Relaxed structures: TaWMo2

Films of TaWMo2 with (110) faces were cut to different thicknesses. Each has the bulk's composition, and bare surfaces. The in-plane lattice was held at the bulk's, and all atoms relaxed.

The (110) surface of TaWMo2 (P4/mmm), 4.5 Å film, relaxed in r2SCAN:
8
Lattice="6.3824 0 0 0 4.5054 0 0 0 15.2385" pbc="T T F"
Mo 1.633 0 6.566
Mo 4.75 0 6.566
Ta 0 2.253 6.55
W 3.191 2.253 6.641
W 3.191 0 8.598
Ta 0 0 8.688
Mo 1.633 2.253 8.672
Mo 4.75 2.253 8.672

The (110) surface of TaWMo2 (P4/mmm), 4.5 Å film, relaxed in PBEsol:
8
Lattice="6.3472 0 0 0 4.4771 0 0 0 15.2385" pbc="T T F"
Ta 0 2.239 6.55
Mo 1.617 0 6.579
Mo 4.73 0 6.579
W 3.174 2.239 6.646
W 3.174 0 8.592
Ta 0 0 8.689
Mo 1.617 2.239 8.659
Mo 4.73 2.239 8.659

The (110) surface of TaWMo2 (P4/mmm), 6.7 Å film, relaxed in r2SCAN:
12
Lattice="6.3824 0 0 0 4.5054 0 0 0 17.477" pbc="T T F"
Mo 1.652 0 6.534
Mo 4.731 0 6.534
Ta 0 2.253 6.499
W 3.191 2.253 6.624
Ta 0 0 8.738
W 3.191 0 8.738
Mo 1.609 2.253 8.738
Mo 4.773 2.253 8.738
Mo 1.652 0 10.943
Mo 4.731 0 10.943
W 3.191 2.253 10.853
Ta 0 2.253 10.978

The (110) surface of TaWMo2 (P4/mmm), 6.7 Å film, relaxed in PBEsol:
12
Lattice="6.3472 0 0 0 4.4771 0 0 0 17.477" pbc="T T F"
Ta 0 2.239 6.507
Mo 1.64 0 6.556
Mo 4.708 0 6.556
W 3.174 2.239 6.635
Ta 0 0 8.738
W 3.174 0 8.738
Mo 1.595 2.239 8.738
Mo 4.752 2.239 8.738
W 3.174 2.239 10.842
Mo 1.64 0 10.921
Mo 4.708 0 10.921
Ta 0 2.239 10.97

The (110) surface of TaWMo2 (P4/mmm), 9.0 Å film, relaxed in r2SCAN:
16
Lattice="6.3824 0 0 0 4.5054 0 0 0 19.7154" pbc="T T F"
Mo 1.643 0 6.523
Mo 4.74 0 6.523
Ta 0 2.253 6.531
W 3.191 2.253 6.634
Ta 0 0 8.71
W 3.191 0 8.724
Mo 1.622 2.253 8.734
Mo 4.76 2.253 8.734
Mo 1.622 0 10.982
Mo 4.76 0 10.982
Ta 0 2.253 11.005
W 3.191 2.253 10.991
W 3.191 0 13.081
Ta 0 0 13.184
Mo 1.643 2.253 13.192
Mo 4.74 2.253 13.192

The (110) surface of TaWMo2 (P4/mmm), 9.0 Å film, relaxed in PBEsol:
16
Lattice="6.3472 0 0 0 4.4771 0 0 0 19.7154" pbc="T T F"
Ta 0 2.239 6.543
Mo 1.631 0 6.552
Mo 4.716 0 6.552
W 3.174 2.239 6.649
Ta 0 0 8.719
W 3.174 0 8.733
Mo 1.609 2.239 8.742
Mo 4.738 2.239 8.742
Mo 1.609 0 10.974
Mo 4.738 0 10.974
Ta 0 2.239 10.997
W 3.174 2.239 10.982
W 3.174 0 13.067
Ta 0 0 13.172
Mo 1.631 2.239 13.164
Mo 4.716 2.239 13.164
